Relaxed structures: C16H24Cl2N2O4

Biaxial strain was applied to C16H24Cl2N2O4 in the (001) plane. Positive strain is tensile. The atoms and the rest of the lattice relaxed, so that the only stress is the imposed one.

C16H24Cl2N2O4 (P-1), relaxed in HSE06+D3 (VASP) (doubtful: two programs disagree under rVV10):
{"group": "P-1", "cell": {"a": 5.205, "b": 8.727, "c": 10.274, "alpha": 114.57, "beta": 95.54, "gamma": 95.62}, "sites": [["C", "2i", 0.0263, 0.0976, 0.6951], ["C", "2i", 0.224, 0.0834, 0.9166], ["C", "2i", 0.2742, 0.2003, 0.6913], ["C", "2i", 0.2949, 0.4667, 0.3835], ["C", "2i", 0.3396, 0.6276, 0.5032], ["C", "2i", 0.4126, 0.309, 0.845], ["C", "2i", 0.4383, 0.3368, 0.3731], ["C", "2i", 0.4669, 0.1993, 0.9243], ["Cl", "2i", 0.0436, 0.4278, 0.2461], ["H", "2i", 0.0825, 0.9839, 0.4114], ["H", "2i", 0.0834, 0.0873, 0.2365], ["H", "2i", 0.0862, 0.1579, 0.9799], ["H", "2i", 0.1029, 0.818, 0.2431], ["H", "2i", 0.2017, 0.9005, 0.7016], ["H", "2i", 0.2224, 0.2793, 0.637], ["H", "2i", 0.2704, 0.9919, 0.9584], ["H", "2i", 0.2885, 0.4015, 0.9029], ["H", "2i", 0.3876, 0.8804, 0.1238], ["H", "2i", 0.4011, 0.1142, 0.6277], ["H", "2i", 0.4061, 0.6174, 0.1559], ["H", "2i", 0.4566, 0.7226, 0.9614], ["N", "2i", 0.0894, 0.9859, 0.766], ["O", "2i", 0.2133, 0.7452, 0.5164], ["O", "2i", 0.4005, 0.1897, 0.2711]]}

C16H24Cl2N2O4 (P-1), relaxed in rVV10 (our DFT code) (doubtful: two programs disagree under rVV10):
{"group": "P-1", "cell": {"a": 5.084, "b": 8.686, "c": 10.284, "alpha": 113.95, "beta": 95.06, "gamma": 95.27}, "sites": [["C", "2i", 0.0367, 0.0964, 0.6952], ["C", "2i", 0.2279, 0.0939, 0.9264], ["C", "2i", 0.2902, 0.2021, 0.6922], ["C", "2i", 0.2902, 0.4641, 0.3839], ["C", "2i", 0.3307, 0.6275, 0.5005], ["C", "2i", 0.4219, 0.3161, 0.8465], ["C", "2i", 0.4424, 0.3347, 0.3746], ["C", "2i", 0.4766, 0.2107, 0.9327], ["Cl", "2i", 0.0285, 0.423, 0.2444], ["H", "2i", 0.0647, 0.9907, 0.4111], ["H", "2i", 0.0735, 0.0876, 0.2302], ["H", "2i", 0.0784, 0.1689, 0.9835], ["H", "2i", 0.1047, 0.8209, 0.2477], ["H", "2i", 0.2323, 0.9062, 0.7169], ["H", "2i", 0.2361, 0.279, 0.6344], ["H", "2i", 0.274, 0.0062, 0.9746], ["H", "2i", 0.2871, 0.4079, 0.8996], ["H", "2i", 0.3682, 0.8685, 0.111], ["H", "2i", 0.3923, 0.6089, 0.1543], ["H", "2i", 0.4277, 0.117, 0.6323], ["H", "2i", 0.4515, 0.7072, 0.9536], ["N", "2i", 0.1028, 0.9887, 0.774], ["O", "2i", 0.1984, 0.7454, 0.5102], ["O", "2i", 0.4105, 0.1862, 0.2728]]}

C16H24Cl2N2O4 (P-1), relaxed in r2SCAN+D3(BJ) (our DFT code) (doubtful: two programs disagree under rVV10):
{"group": "P-1", "cell": {"a": 5.097, "b": 8.621, "c": 10.265, "alpha": 114.1, "beta": 95.13, "gamma": 95.2}, "sites": [["C", "2i", 0.0358, 0.0956, 0.6952], ["C", "2i", 0.2271, 0.0919, 0.9239], ["C", "2i", 0.2877, 0.2, 0.6915], ["C", "2i", 0.2895, 0.4637, 0.3852], ["C", "2i", 0.3321, 0.6281, 0.5011], ["C", "2i", 0.4189, 0.3143, 0.8451], ["C", "2i", 0.4407, 0.3339, 0.3753], ["C", "2i", 0.4742, 0.2079, 0.9298], ["Cl", "2i", 0.0285, 0.422, 0.2477], ["H", "2i", 0.067, 0.991, 0.4105], ["H", "2i", 0.0726, 0.0884, 0.2314], ["H", "2i", 0.0803, 0.1677, 0.9814], ["H", "2i", 0.1021, 0.8203, 0.2468], ["H", "2i", 0.2282, 0.905, 0.7149], ["H", "2i", 0.2353, 0.2766, 0.6335], ["H", "2i", 0.2728, 0.0036, 0.9712], ["H", "2i", 0.2853, 0.4059, 0.8986], ["H", "2i", 0.3741, 0.8725, 0.1154], ["H", "2i", 0.3976, 0.6105, 0.1557], ["H", "2i", 0.4229, 0.1135, 0.6321], ["H", "2i", 0.4526, 0.7107, 0.957], ["N", "2i", 0.1016, 0.9876, 0.7726], ["O", "2i", 0.2025, 0.7462, 0.5112], ["O", "2i", 0.4085, 0.1857, 0.2745]]}

C16H24Cl2N2O4 (P-1), relaxed in r2SCAN+D3(BJ)-ATM (our DFT code):
{"group": "P-1", "cell": {"a": 5.14, "b": 8.629, "c": 10.303, "alpha": 114.15, "beta": 95.29, "gamma": 95.33}, "sites": [["C", "2i", 0.0327, 0.0959, 0.695], ["C", "2i", 0.2263, 0.0896, 0.9215], ["C", "2i", 0.2829, 0.2002, 0.6913], ["C", "2i", 0.2909, 0.4639, 0.3853], ["C", "2i", 0.3329, 0.6277, 0.5017], ["C", "2i", 0.4158, 0.3134, 0.8445], ["C", "2i", 0.4411, 0.3343, 0.375], ["C", "2i", 0.4716, 0.2056, 0.9274], ["Cl", "2i", 0.0316, 0.4222, 0.2481], ["H", "2i", 0.0712, 0.9899, 0.4106], ["H", "2i", 0.0751, 0.0887, 0.2327], ["H", "2i", 0.0823, 0.1653, 0.9801], ["H", "2i", 0.1028, 0.82, 0.2464], ["H", "2i", 0.2208, 0.9033, 0.7116], ["H", "2i", 0.2307, 0.2775, 0.6343], ["H", "2i", 0.272, 0.0003, 0.9673], ["H", "2i", 0.2848, 0.4051, 0.899], ["H", "2i", 0.3794, 0.8749, 0.119], ["H", "2i", 0.4021, 0.6113, 0.1564], ["H", "2i", 0.4156, 0.1136, 0.6314], ["H", "2i", 0.4534, 0.7138, 0.9597], ["N", "2i", 0.0981, 0.9866, 0.7708], ["O", "2i", 0.2035, 0.7454, 0.5126], ["O", "2i", 0.4085, 0.1863, 0.2741]]}

C16H24Cl2N2O4 (P-1), -2% biaxial strain in the (001) plane, relaxed in HSE06+D3 (VASP):
{"group": "P-1", "cell": {"a": 5.1, "b": 8.557, "c": 10.45, "alpha": 113.86, "beta": 95.84, "gamma": 95.56}, "sites": [["C", "2i", 0.0344, 0.0961, 0.6948], ["C", "2i", 0.2214, 0.0875, 0.9185], ["C", "2i", 0.2892, 0.2015, 0.6945], ["C", "2i", 0.2943, 0.4666, 0.3839], ["C", "2i", 0.333, 0.628, 0.5022], ["C", "2i", 0.4216, 0.3137, 0.8461], ["C", "2i", 0.4444, 0.3367, 0.3746], ["C", "2i", 0.4717, 0.2045, 0.9278], ["Cl", "2i", 0.0413, 0.428, 0.2471], ["H", "2i", 0.068, 0.9895, 0.4105], ["H", "2i", 0.0772, 0.1639, 0.9755], ["H", "2i", 0.084, 0.0892, 0.2351], ["H", "2i", 0.1034, 0.8197, 0.2503], ["H", "2i", 0.2158, 0.9014, 0.7131], ["H", "2i", 0.2401, 0.2806, 0.6385], ["H", "2i", 0.2638, 0.9967, 0.9637], ["H", "2i", 0.2906, 0.4063, 0.8983], ["H", "2i", 0.3779, 0.8764, 0.1154], ["H", "2i", 0.3924, 0.6104, 0.1523], ["H", "2i", 0.4222, 0.1147, 0.6362], ["H", "2i", 0.4548, 0.7154, 0.9602], ["N", "2i", 0.0936, 0.9859, 0.7698], ["O", "2i", 0.2009, 0.7458, 0.5143], ["O", "2i", 0.4124, 0.189, 0.2735]]}

C16H24Cl2N2O4 (P-1), -2% biaxial strain in the (001) plane, relaxed in rVV10 (our DFT code):
{"group": "P-1", "cell": {"a": 4.978, "b": 8.517, "c": 10.45, "alpha": 113.21, "beta": 95.27, "gamma": 95.23}, "sites": [["C", "2i", 0.0421, 0.0986, 0.6957], ["C", "2i", 0.2245, 0.0962, 0.9258], ["C", "2i", 0.2896, 0.4645, 0.3845], ["C", "2i", 0.3037, 0.2056, 0.6954], ["C", "2i", 0.3235, 0.6282, 0.5], ["C", "2i", 0.4319, 0.3205, 0.8473], ["C", "2i", 0.4489, 0.3351, 0.3759], ["C", "2i", 0.4818, 0.2129, 0.9333], ["Cl", "2i", 0.0269, 0.4235, 0.2455], ["H", "2i", 0.056, 0.9899, 0.4091], ["H", "2i", 0.0714, 0.1735, 0.979], ["H", "2i", 0.0786, 0.0876, 0.2299], ["H", "2i", 0.1045, 0.8174, 0.2519], ["H", "2i", 0.2397, 0.907, 0.7245], ["H", "2i", 0.2531, 0.2841, 0.6372], ["H", "2i", 0.2661, 0.007, 0.9749], ["H", "2i", 0.2918, 0.4127, 0.8966], ["H", "2i", 0.3606, 0.8687, 0.1078], ["H", "2i", 0.3773, 0.6026, 0.1512], ["H", "2i", 0.4453, 0.1191, 0.6392], ["H", "2i", 0.4466, 0.7049, 0.9553], ["N", "2i", 0.1028, 0.9899, 0.7758], ["O", "2i", 0.1852, 0.7464, 0.5091], ["O", "2i", 0.4226, 0.1865, 0.2747]]}

C16H24Cl2N2O4 (P-1), -2% biaxial strain in the (001) plane, relaxed in r2SCAN+D3(BJ) (our DFT code):
{"group": "P-1", "cell": {"a": 4.986, "b": 8.455, "c": 10.419, "alpha": 113.4, "beta": 95.24, "gamma": 95.15}, "sites": [["C", "2i", 0.0393, 0.0983, 0.6959], ["C", "2i", 0.2231, 0.0936, 0.9232], ["C", "2i", 0.2893, 0.4642, 0.3855], ["C", "2i", 0.2993, 0.204, 0.6948], ["C", "2i", 0.3252, 0.6288, 0.5005], ["C", "2i", 0.4269, 0.319, 0.8463], ["C", "2i", 0.4474, 0.3342, 0.3764], ["C", "2i", 0.4783, 0.21, 0.9304], ["Cl", "2i", 0.0278, 0.4228, 0.2483], ["H", "2i", 0.0606, 0.9895, 0.4085], ["H", "2i", 0.0723, 0.1715, 0.9773], ["H", "2i", 0.0786, 0.0886, 0.2314], ["H", "2i", 0.1038, 0.8165, 0.2502], ["H", "2i", 0.2345, 0.9058, 0.7215], ["H", "2i", 0.2501, 0.2822, 0.6367], ["H", "2i", 0.2649, 0.0036, 0.9711], ["H", "2i", 0.2874, 0.4107, 0.8964], ["H", "2i", 0.3671, 0.8724, 0.1125], ["H", "2i", 0.3848, 0.6035, 0.1522], ["H", "2i", 0.4388, 0.1161, 0.6389], ["H", "2i", 0.4489, 0.7087, 0.9585], ["N", "2i", 0.1006, 0.9886, 0.7742], ["O", "2i", 0.1897, 0.7474, 0.5102], ["O", "2i", 0.4208, 0.1858, 0.2762]]}

C16H24Cl2N2O4 (P-1), -2% biaxial strain in the (001) plane, relaxed in r2SCAN+D3(BJ)-ATM (our DFT code):
{"group": "P-1", "cell": {"a": 5.038, "b": 8.453, "c": 10.466, "alpha": 113.38, "beta": 95.5, "gamma": 95.35}, "sites": [["C", "2i", 0.0365, 0.0982, 0.6953], ["C", "2i", 0.2225, 0.0907, 0.9204], ["C", "2i", 0.2908, 0.4642, 0.3855], ["C", "2i", 0.2946, 0.2043, 0.6945], ["C", "2i", 0.3257, 0.6281, 0.5011], ["C", "2i", 0.424, 0.3181, 0.8455], ["C", "2i", 0.4481, 0.3347, 0.3761], ["C", "2i", 0.4758, 0.2075, 0.9279], ["Cl", "2i", 0.0311, 0.4227, 0.2485], ["H", "2i", 0.0644, 0.9888, 0.409], ["H", "2i", 0.0748, 0.1684, 0.9754], ["H", "2i", 0.081, 0.0894, 0.2331], ["H", "2i", 0.1039, 0.8168, 0.2504], ["H", "2i", 0.2265, 0.9037, 0.718], ["H", "2i", 0.2458, 0.2834, 0.6374], ["H", "2i", 0.2642, 0.9994, 0.9667], ["H", "2i", 0.2876, 0.4098, 0.8965], ["H", "2i", 0.3725, 0.8748, 0.1158], ["H", "2i", 0.3892, 0.6042, 0.1528], ["H", "2i", 0.4313, 0.1164, 0.6382], ["H", "2i", 0.4498, 0.712, 0.9612], ["N", "2i", 0.0972, 0.9871, 0.772], ["O", "2i", 0.1903, 0.7461, 0.5114], ["O", "2i", 0.4215, 0.1866, 0.2758]]}

C16H24Cl2N2O4 (P-1), -1% biaxial strain in the (001) plane, relaxed in HSE06+D3 (VASP):
{"group": "P-1", "cell": {"a": 5.151, "b": 8.644, "c": 10.379, "alpha": 114.32, "beta": 95.79, "gamma": 95.57}, "sites": [["C", "2i", 0.0292, 0.0971, 0.6951], ["C", "2i", 0.2224, 0.0858, 0.9176], ["C", "2i", 0.281, 0.2006, 0.693], ["C", "2i", 0.2947, 0.4669, 0.3836], ["C", "2i", 0.3357, 0.6277, 0.5031], ["C", "2i", 0.4176, 0.3111, 0.8456], ["C", "2i", 0.4417, 0.337, 0.3734], ["C", "2i", 0.4696, 0.2017, 0.9259], ["Cl", "2i", 0.0424, 0.4281, 0.2465], ["H", "2i", 0.0771, 0.9865, 0.4108], ["H", "2i", 0.0822, 0.1618, 0.9778], ["H", "2i", 0.0854, 0.0876, 0.2356], ["H", "2i", 0.1037, 0.818, 0.2465], ["H", "2i", 0.2063, 0.9008, 0.7072], ["H", "2i", 0.2309, 0.2797, 0.6379], ["H", "2i", 0.2664, 0.9946, 0.9609], ["H", "2i", 0.291, 0.4042, 0.9007], ["H", "2i", 0.3833, 0.8792, 0.12], ["H", "2i", 0.3984, 0.6145, 0.1542], ["H", "2i", 0.4101, 0.1136, 0.6319], ["H", "2i", 0.4545, 0.7191, 0.961], ["N", "2i", 0.0901, 0.9862, 0.768], ["O", "2i", 0.2058, 0.7452, 0.5164], ["O", "2i", 0.4068, 0.1896, 0.2716]]}

C16H24Cl2N2O4 (P-1), -1% biaxial strain in the (001) plane, relaxed in rVV10 (our DFT code):
{"group": "P-1", "cell": {"a": 5.029, "b": 8.603, "c": 10.356, "alpha": 113.58, "beta": 95.1, "gamma": 95.23}, "sites": [["C", "2i", 0.039, 0.0977, 0.6956], ["C", "2i", 0.2259, 0.0949, 0.9263], ["C", "2i", 0.2901, 0.4643, 0.3841], ["C", "2i", 0.2965, 0.2042, 0.6939], ["C", "2i", 0.3272, 0.6279, 0.5002], ["C", "2i", 0.4261, 0.3185, 0.8471], ["C", "2i", 0.4458, 0.3349, 0.3752], ["C", "2i", 0.4786, 0.212, 0.9332], ["Cl", "2i", 0.028, 0.4233, 0.2447], ["H", "2i", 0.0607, 0.9899, 0.4101], ["H", "2i", 0.0743, 0.1709, 0.9816], ["H", "2i", 0.0761, 0.0875, 0.23], ["H", "2i", 0.1052, 0.819, 0.2495], ["H", "2i", 0.2361, 0.9069, 0.7207], ["H", "2i", 0.2439, 0.2818, 0.6359], ["H", "2i", 0.2702, 0.0065, 0.9748], ["H", "2i", 0.2884, 0.4103, 0.8985], ["H", "2i", 0.3645, 0.8682, 0.1092], ["H", "2i", 0.3857, 0.6055, 0.1525], ["H", "2i", 0.4364, 0.1185, 0.6358], ["H", "2i", 0.45, 0.706, 0.9541], ["N", "2i", 0.1027, 0.9894, 0.775], ["O", "2i", 0.192, 0.7459, 0.5095], ["O", "2i", 0.4169, 0.1863, 0.2737]]}

C16H24Cl2N2O4 (P-1), -1% biaxial strain in the (001) plane, relaxed in r2SCAN+D3(BJ) (our DFT code):
{"group": "P-1", "cell": {"a": 5.037, "b": 8.541, "c": 10.34, "alpha": 113.76, "beta": 95.15, "gamma": 95.15}, "sites": [["C", "2i", 0.037, 0.0965, 0.6954], ["C", "2i", 0.2245, 0.0927, 0.9236], ["C", "2i", 0.2895, 0.4639, 0.3852], ["C", "2i", 0.2928, 0.2018, 0.6931], ["C", "2i", 0.3286, 0.6284, 0.5007], ["C", "2i", 0.4217, 0.3166, 0.8457], ["C", "2i", 0.4443, 0.334, 0.3758], ["C", "2i", 0.4754, 0.2092, 0.9302], ["Cl", "2i", 0.0285, 0.4224, 0.2478], ["H", "2i", 0.0639, 0.9908, 0.4097], ["H", "2i", 0.0752, 0.1693, 0.9793], ["H", "2i", 0.0757, 0.0887, 0.2314], ["H", "2i", 0.1042, 0.8191, 0.2488], ["H", "2i", 0.2316, 0.9054, 0.7183], ["H", "2i", 0.2418, 0.279, 0.6349], ["H", "2i", 0.2687, 0.0037, 0.9713], ["H", "2i", 0.2847, 0.4081, 0.8974], ["H", "2i", 0.3709, 0.872, 0.1137], ["H", "2i", 0.3925, 0.6068, 0.1539], ["H", "2i", 0.4307, 0.1148, 0.6356], ["H", "2i", 0.452, 0.7094, 0.9576], ["N", "2i", 0.1008, 0.9879, 0.7734], ["O", "2i", 0.196, 0.7467, 0.5105], ["O", "2i", 0.4153, 0.1857, 0.2753]]}

C16H24Cl2N2O4 (P-1), -1% biaxial strain in the (001) plane, relaxed in r2SCAN+D3(BJ)-ATM (our DFT code):
{"group": "P-1", "cell": {"a": 5.09, "b": 8.539, "c": 10.381, "alpha": 113.74, "beta": 95.4, "gamma": 95.35}, "sites": [["C", "2i", 0.0341, 0.0966, 0.695], ["C", "2i", 0.2241, 0.0897, 0.921], ["C", "2i", 0.2882, 0.202, 0.6929], ["C", "2i", 0.2911, 0.4641, 0.3853], ["C", "2i", 0.3292, 0.6278, 0.5014], ["C", "2i", 0.4193, 0.3156, 0.8451], ["C", "2i", 0.4449, 0.3346, 0.3754], ["C", "2i", 0.4733, 0.2063, 0.9277], ["Cl", "2i", 0.0317, 0.4225, 0.248], ["H", "2i", 0.0681, 0.9898, 0.4099], ["H", "2i", 0.0783, 0.1662, 0.9778], ["H", "2i", 0.0786, 0.0894, 0.2328], ["H", "2i", 0.104, 0.8189, 0.2486], ["H", "2i", 0.223, 0.9031, 0.7147], ["H", "2i", 0.2377, 0.2802, 0.6358], ["H", "2i", 0.2681, 0.9993, 0.9669], ["H", "2i", 0.2855, 0.4071, 0.8978], ["H", "2i", 0.3763, 0.875, 0.1173], ["H", "2i", 0.3964, 0.6078, 0.1545], ["H", "2i", 0.423, 0.1148, 0.6349], ["H", "2i", 0.4521, 0.7132, 0.9603], ["N", "2i", 0.0972, 0.9865, 0.7714], ["O", "2i", 0.1967, 0.7457, 0.512], ["O", "2i", 0.4157, 0.1866, 0.2747]]}

C16H24Cl2N2O4 (P-1), +1% biaxial strain in the (001) plane, relaxed in HSE06+D3 (VASP):
{"group": "P-1", "cell": {"a": 5.255, "b": 8.818, "c": 10.197, "alpha": 114.99, "beta": 95.29, "gamma": 95.57}, "sites": [["C", "2i", 0.024, 0.098, 0.6959], ["C", "2i", 0.225, 0.082, 0.9166], ["C", "2i", 0.268, 0.2, 0.6909], ["C", "2i", 0.2958, 0.4668, 0.3834], ["C", "2i", 0.3435, 0.6277, 0.5034], ["C", "2i", 0.4078, 0.3072, 0.8456], ["C", "2i", 0.4349, 0.3366, 0.373], ["C", "2i", 0.4641, 0.1976, 0.9237], ["Cl", "2i", 0.0451, 0.4279, 0.2461], ["H", "2i", 0.0811, 0.0868, 0.2369], ["H", "2i", 0.0863, 0.982, 0.4111], ["H", "2i", 0.0894, 0.1556, 0.9824], ["H", "2i", 0.1024, 0.8182, 0.2392], ["H", "2i", 0.1991, 0.9009, 0.6979], ["H", "2i", 0.2146, 0.2789, 0.6376], ["H", "2i", 0.2733, 0.9907, 0.957], ["H", "2i", 0.2861, 0.3993, 0.9061], ["H", "2i", 0.3922, 0.8814, 0.1268], ["H", "2i", 0.3928, 0.1147, 0.6247], ["H", "2i", 0.4134, 0.62, 0.1564], ["H", "2i", 0.4586, 0.7252, 0.961], ["N", "2i", 0.0891, 0.986, 0.765], ["O", "2i", 0.2201, 0.7452, 0.5168], ["O", "2i", 0.3935, 0.1895, 0.271]]}

C16H24Cl2N2O4 (P-1), +1% biaxial strain in the (001) plane, relaxed in rVV10 (our DFT code):
{"group": "P-1", "cell": {"a": 5.131, "b": 8.777, "c": 10.194, "alpha": 114.32, "beta": 94.85, "gamma": 95.23}, "sites": [["C", "2i", 0.0315, 0.0981, 0.6957], ["C", "2i", 0.2278, 0.091, 0.9253], ["C", "2i", 0.2822, 0.2021, 0.6912], ["C", "2i", 0.2909, 0.4641, 0.3836], ["C", "2i", 0.3339, 0.6272, 0.5007], ["C", "2i", 0.4165, 0.3137, 0.8467], ["C", "2i", 0.4397, 0.3348, 0.3741], ["C", "2i", 0.4728, 0.2076, 0.9314], ["Cl", "2i", 0.0298, 0.4228, 0.2438], ["H", "2i", 0.0737, 0.9862, 0.4113], ["H", "2i", 0.0753, 0.0864, 0.2314], ["H", "2i", 0.0813, 0.1648, 0.986], ["H", "2i", 0.1054, 0.8189, 0.2432], ["H", "2i", 0.223, 0.9057, 0.7101], ["H", "2i", 0.2274, 0.2792, 0.6344], ["H", "2i", 0.2762, 0.0024, 0.9711], ["H", "2i", 0.2849, 0.4054, 0.903], ["H", "2i", 0.3738, 0.8709, 0.1148], ["H", "2i", 0.3998, 0.6125, 0.1551], ["H", "2i", 0.4166, 0.1171, 0.6284], ["H", "2i", 0.4545, 0.7118, 0.9536], ["N", "2i", 0.0991, 0.9889, 0.7718], ["O", "2i", 0.204, 0.7447, 0.5107], ["O", "2i", 0.4052, 0.1865, 0.2722]]}

C16H24Cl2N2O4 (P-1), +1% biaxial strain in the (001) plane, relaxed in r2SCAN+D3(BJ) (our DFT code):
{"group": "P-1", "cell": {"a": 5.139, "b": 8.713, "c": 10.204, "alpha": 114.51, "beta": 95.03, "gamma": 95.15}, "sites": [["C", "2i", 0.0313, 0.0955, 0.6954], ["C", "2i", 0.2271, 0.0895, 0.9232], ["C", "2i", 0.2801, 0.1989, 0.6907], ["C", "2i", 0.2902, 0.4636, 0.3848], ["C", "2i", 0.3351, 0.6276, 0.5012], ["C", "2i", 0.413, 0.3118, 0.8454], ["C", "2i", 0.4385, 0.3341, 0.3748], ["C", "2i", 0.4705, 0.2055, 0.9289], ["Cl", "2i", 0.0302, 0.4219, 0.2471], ["H", "2i", 0.0732, 0.0881, 0.2323], ["H", "2i", 0.0735, 0.9895, 0.411], ["H", "2i", 0.0824, 0.164, 0.9834], ["H", "2i", 0.1037, 0.8208, 0.2439], ["H", "2i", 0.2217, 0.9043, 0.7098], ["H", "2i", 0.2264, 0.2753, 0.6335], ["H", "2i", 0.2752, 0.001, 0.9687], ["H", "2i", 0.2816, 0.403, 0.9012], ["H", "2i", 0.379, 0.8739, 0.1181], ["H", "2i", 0.4056, 0.6138, 0.1561], ["H", "2i", 0.4134, 0.113, 0.6293], ["H", "2i", 0.4557, 0.714, 0.9568], ["N", "2i", 0.099, 0.987, 0.7709], ["O", "2i", 0.2077, 0.7453, 0.5115], ["O", "2i", 0.4042, 0.1861, 0.2738]]}

C16H24Cl2N2O4 (P-1), +1% biaxial strain in the (001) plane, relaxed in r2SCAN+D3(BJ)-ATM (our DFT code):
{"group": "P-1", "cell": {"a": 5.192, "b": 8.711, "c": 10.242, "alpha": 114.5, "beta": 95.19, "gamma": 95.35}, "sites": [["C", "2i", 0.0305, 0.095, 0.6952], ["C", "2i", 0.2274, 0.0877, 0.9214], ["C", "2i", 0.2771, 0.1988, 0.6906], ["C", "2i", 0.2915, 0.4638, 0.3852], ["C", "2i", 0.3362, 0.6274, 0.5019], ["C", "2i", 0.4113, 0.3111, 0.8447], ["C", "2i", 0.4383, 0.3342, 0.3746], ["C", "2i", 0.469, 0.2036, 0.9269], ["Cl", "2i", 0.0331, 0.4221, 0.2479], ["H", "2i", 0.0733, 0.0889, 0.2331], ["H", "2i", 0.0746, 0.9897, 0.411], ["H", "2i", 0.0855, 0.1623, 0.982], ["H", "2i", 0.1024, 0.8215, 0.2439], ["H", "2i", 0.2169, 0.9026, 0.7078], ["H", "2i", 0.2236, 0.2757, 0.6342], ["H", "2i", 0.2748, 0.9986, 0.9662], ["H", "2i", 0.2828, 0.4023, 0.9012], ["H", "2i", 0.3837, 0.876, 0.121], ["H", "2i", 0.4077, 0.1129, 0.6288], ["H", "2i", 0.4089, 0.6144, 0.1569], ["H", "2i", 0.4556, 0.7164, 0.9592], ["N", "2i", 0.0976, 0.9858, 0.7697], ["O", "2i", 0.2095, 0.7449, 0.5131], ["O", "2i", 0.4029, 0.1865, 0.2736]]}

C16H24Cl2N2O4 (P-1), +2% biaxial strain in the (001) plane, relaxed in HSE06+D3 (VASP) (doubtful: two programs disagree under rVV10):
{"group": "P-1", "cell": {"a": 5.307, "b": 8.905, "c": 10.123, "alpha": 115.34, "beta": 95.07, "gamma": 95.58}, "sites": [["C", "2i", 0.0228, 0.0986, 0.6967], ["C", "2i", 0.2265, 0.0804, 0.9162], ["C", "2i", 0.2632, 0.1997, 0.6904], ["C", "2i", 0.2963, 0.4668, 0.3835], ["C", "2i", 0.3475, 0.6278, 0.5034], ["C", "2i", 0.4049, 0.305, 0.8459], ["C", "2i", 0.4313, 0.3365, 0.3731], ["C", "2i", 0.4624, 0.195, 0.9225], ["Cl", "2i", 0.0464, 0.4279, 0.2464], ["H", "2i", 0.0785, 0.0864, 0.2377], ["H", "2i", 0.0892, 0.9796, 0.4107], ["H", "2i", 0.0934, 0.1534, 0.9844], ["H", "2i", 0.1005, 0.8181, 0.2353], ["H", "2i", 0.197, 0.9013, 0.6941], ["H", "2i", 0.2087, 0.2788, 0.6384], ["H", "2i", 0.2755, 0.9891, 0.9552], ["H", "2i", 0.2863, 0.3969, 0.9093], ["H", "2i", 0.3855, 0.1152, 0.6215], ["H", "2i", 0.3965, 0.8838, 0.1307], ["H", "2i", 0.4185, 0.6233, 0.1572], ["H", "2i", 0.4588, 0.729, 0.9614], ["N", "2i", 0.0894, 0.986, 0.7637], ["O", "2i", 0.2273, 0.7452, 0.5169], ["O", "2i", 0.3864, 0.1895, 0.2714]]}

C16H24Cl2N2O4 (P-1), +2% biaxial strain in the (001) plane, relaxed in rVV10 (our DFT code) (doubtful: two programs disagree under rVV10):
{"group": "P-1", "cell": {"a": 5.182, "b": 8.863, "c": 10.116, "alpha": 114.68, "beta": 94.75, "gamma": 95.23}, "sites": [["C", "2i", 0.0282, 0.0989, 0.6962], ["C", "2i", 0.229, 0.0888, 0.9247], ["C", "2i", 0.2757, 0.2015, 0.6903], ["C", "2i", 0.2913, 0.4642, 0.3834], ["C", "2i", 0.3376, 0.627, 0.5009], ["C", "2i", 0.4126, 0.3113, 0.8469], ["C", "2i", 0.4365, 0.3348, 0.3737], ["C", "2i", 0.4706, 0.2048, 0.9302], ["Cl", "2i", 0.0308, 0.4229, 0.2435], ["H", "2i", 0.0748, 0.0857, 0.2323], ["H", "2i", 0.0799, 0.9833, 0.4114], ["H", "2i", 0.0854, 0.1619, 0.9881], ["H", "2i", 0.1045, 0.8181, 0.2393], ["H", "2i", 0.217, 0.9054, 0.7049], ["H", "2i", 0.22, 0.2788, 0.6345], ["H", "2i", 0.2788, 0.9999, 0.9687], ["H", "2i", 0.2844, 0.403, 0.9058], ["H", "2i", 0.3785, 0.8732, 0.1184], ["H", "2i", 0.4057, 0.616, 0.1559], ["H", "2i", 0.4071, 0.1169, 0.625], ["H", "2i", 0.4552, 0.7158, 0.9536], ["N", "2i", 0.0974, 0.9887, 0.77], ["O", "2i", 0.2106, 0.7444, 0.511], ["O", "2i", 0.399, 0.1868, 0.2716]]}

C16H24Cl2N2O4 (P-1), +2% biaxial strain in the (001) plane, relaxed in r2SCAN+D3(BJ) (our DFT code) (doubtful: two programs disagree under rVV10):
{"group": "P-1", "cell": {"a": 5.19, "b": 8.799, "c": 10.142, "alpha": 114.87, "beta": 94.92, "gamma": 95.15}, "sites": [["C", "2i", 0.0289, 0.0956, 0.6957], ["C", "2i", 0.2282, 0.0872, 0.9225], ["C", "2i", 0.2743, 0.1981, 0.69], ["C", "2i", 0.2908, 0.4635, 0.3847], ["C", "2i", 0.3384, 0.6272, 0.5012], ["C", "2i", 0.4091, 0.3094, 0.8456], ["C", "2i", 0.4357, 0.334, 0.3747], ["C", "2i", 0.4681, 0.2028, 0.9279], ["Cl", "2i", 0.0316, 0.4214, 0.2469], ["H", "2i", 0.072, 0.0878, 0.2333], ["H", "2i", 0.0779, 0.9877, 0.4112], ["H", "2i", 0.086, 0.1608, 0.9851], ["H", "2i", 0.1029, 0.8211, 0.2407], ["H", "2i", 0.217, 0.9037, 0.7052], ["H", "2i", 0.2196, 0.2745, 0.6338], ["H", "2i", 0.2777, 0.9986, 0.9665], ["H", "2i", 0.2807, 0.4004, 0.9039], ["H", "2i", 0.3835, 0.8759, 0.1212], ["H", "2i", 0.4051, 0.1128, 0.6263], ["H", "2i", 0.4116, 0.6172, 0.1567], ["H", "2i", 0.4572, 0.7176, 0.9568], ["N", "2i", 0.0981, 0.9865, 0.7693], ["O", "2i", 0.2135, 0.7446, 0.5116], ["O", "2i", 0.3986, 0.1863, 0.2738]]}
